Relaxed structures: In5As2Sb3

One point defect at a time was put into In5As2Sb3: In-on-Sb antisite (site 1 of 2); O interstitial; H interstitial. The perfect cell has 30 atoms. Its lattice was held, and the atoms relaxed.

In5As2Sb3 (Cm), relaxed in r2SCAN:
{"group": "Cm", "cell": {"a": 7.807, "b": 22.543, "c": 4.514, "beta": 125.32}, "sites": [["As", "4b", 0.2478, 0.097, 0.7478], ["In", "2a", 0.4873, 0, 0.9873], ["In", "4b", 0.0182, 0.1004, 0.0183], ["In", "4b", 0.4882, 0.1928, 0.9882], ["Sb", "2a", 0.2517, 0.5, 0.7516], ["Sb", "4b", 0.2513, 0.2995, 0.7512]]}

In5As2Sb3 (Cm), relaxed in PBEsol:
{"group": "Cm", "cell": {"a": 7.766, "b": 22.429, "c": 4.493, "beta": 125.35}, "sites": [["As", "4b", 0.2473, 0.0969, 0.7473], ["In", "2a", 0.4876, 0, 0.9876], ["In", "4b", 0.018, 0.1006, 0.0182], ["In", "4b", 0.4886, 0.1926, 0.9886], ["Sb", "2a", 0.2518, 0.5, 0.7516], ["Sb", "4b", 0.2514, 0.2993, 0.7513]]}

In5As2Sb3 (Cm), relaxed in r2SCAN+D3(BJ)-ATM:
{"group": "Cm", "cell": {"a": 7.774, "b": 22.449, "c": 4.495, "beta": 125.32}, "sites": [["As", "4b", 0.2476, 0.0969, 0.7476], ["In", "2a", 0.4873, 0, 0.9874], ["In", "4b", 0.0183, 0.1005, 0.0184], ["In", "4b", 0.4882, 0.1927, 0.9882], ["Sb", "2a", 0.2518, 0.5, 0.7517], ["Sb", "4b", 0.2514, 0.2994, 0.7513]]}

A neutral In-on-Sb antisite (site 1 of 2) in In5As2Sb3 (Cm), 30-atom cell, relaxed in r2SCAN:
30
Lattice="-4.5135 0 -6.3704 -9.0271 0 6.3704 2.2568 11.2714 3.1852" pbc="T T T"
In -6.776 0.004 -3.265
In -2.257 8.974 -3.146
Sb -9.028 0.001 -1.574
Sb -4.513 0.006 -1.591
Sb -4.488 4.516 -1.607
As -4.511 9.096 -1.622
In -4.514 6.924 -0.113
In -9.021 6.961 -0.033
In -9.027 2.267 0.124
In -4.517 2.268 0.118
In -0.001 2.28 0.117
As -11.288 2.122 1.578
As -6.771 2.209 1.592
As -2.262 2.196 1.58
In -11.286 6.701 1.615
Sb -6.752 6.75 1.613
Sb -2.28 6.757 1.605
In -11.278 4.324 3.015
In -6.772 0.02 3.112
In -2.254 4.358 3.121
In -6.772 4.357 3.151
In -6.764 9.008 3.32
In -2.253 9.017 3.303
Sb -9.033 0.025 4.788
Sb -9.065 4.54 4.789
Sb -4.511 4.548 4.823
As -9.039 9.051 4.753
As -4.507 9.098 4.777
In -9.011 6.928 6.324
In -9.02 11.221 6.285

A neutral In-on-Sb antisite (site 1 of 2) in In5As2Sb3 (Cm), 30-atom cell, relaxed in PBEsol:
30
Lattice="-4.4935 0 -6.3346 -8.9869 0 6.3346 2.2467 11.2143 3.1673" pbc="T T T"
In -6.745 0.008 -3.243
In -2.255 8.924 -3.121
Sb -8.989 0.004 -1.566
Sb -4.491 0.007 -1.581
Sb -4.467 4.497 -1.593
As -4.491 9.054 -1.613
In -4.496 6.894 -0.109
In -8.986 6.929 -0.045
In -8.987 2.259 0.124
In -4.497 2.257 0.12
In 0.001 2.269 0.122
As -11.236 2.108 1.57
As -6.743 2.196 1.578
As -2.251 2.184 1.568
In -11.232 6.659 1.611
Sb -6.73 6.712 1.604
Sb -2.263 6.72 1.595
In -11.23 4.294 3.01
In -6.742 0.019 3.094
In -6.741 4.33 3.133
In -2.24 4.333 3.105
In -6.736 8.964 3.297
In -2.242 8.97 3.285
As -9.001 9.01 4.718
As -4.489 9.056 4.742
Sb -8.989 0.022 4.765
Sb -9.022 4.519 4.765
Sb -4.49 4.528 4.792
In -8.97 6.899 6.28
In -8.978 11.162 6.256

A neutral In-on-Sb antisite (site 1 of 2) in In5As2Sb3 (Cm), 30-atom cell, relaxed in r2SCAN+D3(BJ)-ATM:
30
Lattice="-4.4945 0 -6.3433 -8.989 0 6.3433 2.2473 11.2247 3.1716" pbc="T T T"
In -6.748 0.004 -3.252
In -2.247 8.935 -3.135
Sb -8.989 0.002 -1.566
Sb -4.494 0.006 -1.584
Sb -4.469 4.498 -1.6
As -4.49 9.06 -1.618
In -4.494 6.898 -0.114
In -8.985 6.938 -0.029
In -8.988 2.259 0.124
In -4.498 2.261 0.118
In -0.001 2.273 0.117
As -11.24 2.108 1.569
As -6.742 2.2 1.584
As -2.253 2.186 1.573
In -11.239 6.669 1.61
Sb -6.722 6.721 1.606
Sb -2.269 6.727 1.598
In -11.231 4.301 3
In -6.743 0.02 3.099
In -6.743 4.337 3.14
In -2.246 4.338 3.109
In -6.735 8.97 3.306
In -2.244 8.978 3.289
As -9.002 9.012 4.73
Sb -8.995 0.026 4.769
Sb -9.029 4.523 4.769
Sb -4.492 4.534 4.806
As -4.487 9.062 4.756
In -8.97 6.9 6.298
In -8.983 11.171 6.259

A neutral O interstitial in In5As2Sb3 (Cm), 30-atom cell, relaxed in r2SCAN:
31
Lattice="-4.5135 0 -6.3704 -9.0271 0 6.3704 2.2568 11.2714 3.1852" pbc="T T T"
In -6.764 0.015 -3.239
In -2.226 8.997 -3.009
Sb -9.054 0.002 -1.608
Sb -4.499 0.018 -1.57
Sb -4.506 4.551 -1.579
As -4.489 9.099 -1.584
In -8.997 6.908 -0.097
In -4.507 6.94 -0.051
In -9.04 2.265 0.102
In -4.504 2.294 0.113
In 0.072 2.632 0.339
Sb -2.2 6.731 1.55
As -6.768 2.151 1.552
As -2.245 2.187 1.583
Sb -6.765 6.694 1.601
Sb -11.243 6.799 1.606
As -11.199 2.322 1.691
In -11.316 0.086 3.08
In -6.78 4.272 3.134
In -2.243 4.352 3.11
In -11.217 4.457 3.211
In -6.747 8.988 3.236
In -2.161 8.967 3.232
As -4.434 8.969 4.617
As -8.982 9.195 4.735
Sb -4.505 4.507 4.768
Sb -8.966 4.715 4.834
O -8.403 1.428 5.166
In -4.406 11.135 6.096
In -8.965 7.086 6.297
Sb -6.682 10.964 7.695

A neutral O interstitial in In5As2Sb3 (Cm), 30-atom cell, relaxed in PBEsol:
31
Lattice="-4.4935 0 -6.3346 -8.9869 0 6.3346 2.2467 11.2143 3.1673" pbc="T T T"
In -6.74 0.012 -3.213
In -2.214 8.96 -2.984
Sb -9.021 -0.001 -1.599
Sb -4.485 0.014 -1.556
Sb -4.488 4.534 -1.567
As -4.47 9.053 -1.573
In -8.958 6.874 -0.094
In -4.492 6.908 -0.042
In -9.008 2.254 0.098
In -4.49 2.285 0.112
In 0.064 2.62 0.341
As -6.744 2.131 1.535
Sb -2.186 6.681 1.535
As -2.242 2.166 1.572
Sb -6.741 6.642 1.598
Sb -11.192 6.772 1.601
As -11.153 2.317 1.684
In -11.266 0.097 3.077
In -6.755 4.23 3.122
In -2.232 4.32 3.093
In -11.166 4.443 3.2
In -6.721 8.933 3.212
In -2.143 8.909 3.208
As -4.414 8.912 4.576
Sb -4.486 4.487 4.739
As -8.935 9.164 4.711
Sb -8.923 4.7 4.814
O -8.333 1.453 5.106
In -4.381 11.066 6.05
In -8.92 7.066 6.264
Sb -6.643 10.914 7.651

A neutral O interstitial in In5As2Sb3 (Cm), 30-atom cell, relaxed in r2SCAN+D3(BJ)-ATM:
31
Lattice="-4.4945 0 -6.3433 -8.989 0 6.3433 2.2473 11.2247 3.1716" pbc="T T T"
In -6.742 0.012 -3.225
In -2.211 8.967 -2.987
Sb -9.025 0 -1.603
Sb -4.487 0.014 -1.562
Sb -4.493 4.532 -1.572
As -4.469 9.06 -1.577
In -8.961 6.876 -0.099
In -4.494 6.911 -0.047
In -9.006 2.254 0.099
In -4.489 2.284 0.111
In 0.076 2.626 0.336
As -6.743 2.135 1.542
Sb -2.192 6.695 1.539
As -2.233 2.168 1.566
Sb -6.743 6.658 1.597
Sb -11.194 6.778 1.602
As -11.148 2.322 1.687
In -11.27 0.102 3.076
In -6.757 4.243 3.123
In -2.236 4.324 3.092
In -11.171 4.448 3.203
In -6.72 8.946 3.22
In -2.148 8.923 3.215
As -4.414 8.925 4.589
Sb -4.488 4.485 4.743
As -8.937 9.171 4.721
Sb -8.928 4.706 4.816
O -8.325 1.427 5.144
In -4.393 11.08 6.064
In -8.926 7.069 6.276
Sb -6.653 10.925 7.669

A neutral H interstitial in In5As2Sb3 (Cm), 30-atom cell, relaxed in r2SCAN:
31
Lattice="-4.5135 0 -6.3704 -9.0271 0 6.3704 2.2568 11.2714 3.1852" pbc="T T T"
In -2.321 4.442 -3.181
In -2.287 8.995 -3.058
As -4.535 9.069 -1.601
Sb -4.577 4.54 -1.532
In -8.603 2.278 -0.144
In -4.524 11.232 -0.079
In -9.035 6.938 -0.012
In -4.543 6.941 -0.038
In -0.067 11.155 0.014
In -4.484 2.268 0.135
In -0.168 2.259 0.094
H -10.449 2.184 0.897
As -6.694 2.187 1.636
As -2.311 2.185 1.641
Sb -11.326 6.762 1.593
Sb -6.788 6.778 1.642
Sb -2.275 6.78 1.598
Sb -6.793 11.207 1.591
Sb -2.323 11.254 1.664
As -11.689 2.17 1.84
In -6.803 4.369 3.116
In -2.26 4.392 3.097
In -2.285 8.995 3.346
In -6.78 9.004 3.369
Sb -9.055 4.513 4.792
Sb -4.531 4.597 4.752
As -9.066 9.071 4.762
As -4.535 9.071 4.805
In -9.057 6.921 6.291
In -4.549 11.254 6.302
Sb -6.802 11.262 7.987

A neutral H interstitial in In5As2Sb3 (Cm), 30-atom cell, relaxed in PBEsol:
31
Lattice="-4.4935 0 -6.3346 -8.9869 0 6.3346 2.2467 11.2143 3.1673" pbc="T T T"
In -2.307 4.414 -3.162
In -2.279 8.945 -3.042
As -4.515 9.026 -1.594
Sb -4.556 4.522 -1.522
In -8.558 2.271 -0.155
In -4.504 11.176 -0.075
In -8.994 6.909 -0.004
In -4.521 6.91 -0.036
In -0.064 11.098 0.015
In -0.169 2.25 0.094
In -4.467 2.261 0.131
H -10.398 2.167 0.863
As -6.663 2.174 1.628
As -2.305 2.171 1.632
Sb -11.278 6.723 1.585
Sb -6.755 6.74 1.635
Sb -2.265 6.741 1.592
Sb -6.765 11.144 1.582
Sb -2.312 11.199 1.655
As -11.641 2.156 1.831
In -6.774 4.345 3.101
In -2.248 4.364 3.083
In -2.274 8.948 3.327
In -6.75 8.954 3.355
Sb -4.511 4.587 4.724
As -9.028 9.026 4.732
Sb -9.014 4.497 4.769
As -4.513 9.026 4.776
In -9.019 6.891 6.258
In -4.532 11.196 6.27
Sb -6.772 11.203 7.946

A neutral H interstitial in In5As2Sb3 (Cm), 30-atom cell, relaxed in r2SCAN+D3(BJ)-ATM:
31
Lattice="-4.4945 0 -6.3433 -8.989 0 6.3433 2.2473 11.2247 3.1716" pbc="T T T"
In -2.311 4.42 -3.168
In -2.278 8.955 -3.047
As -4.515 9.033 -1.596
Sb -4.558 4.523 -1.523
In -8.573 2.271 -0.138
In -4.506 11.186 -0.077
In -8.997 6.911 -0.012
In -4.524 6.915 -0.038
In -0.066 11.108 0.013
In -0.167 2.25 0.093
In -4.465 2.26 0.135
H -10.398 2.174 0.889
As -6.665 2.176 1.63
As -2.301 2.174 1.635
Sb -11.279 6.731 1.585
Sb -6.76 6.749 1.636
Sb -2.265 6.751 1.592
Sb -6.766 11.161 1.586
Sb -2.313 11.208 1.658
As -11.64 2.159 1.831
In -6.773 4.349 3.103
In -2.25 4.372 3.084
In -2.276 8.957 3.332
In -6.751 8.966 3.355
Sb -4.512 4.58 4.733
As -9.029 9.035 4.739
Sb -9.016 4.495 4.771
As -4.516 9.035 4.784
In -9.02 6.894 6.262
In -4.53 11.208 6.276
Sb -6.772 11.215 7.954
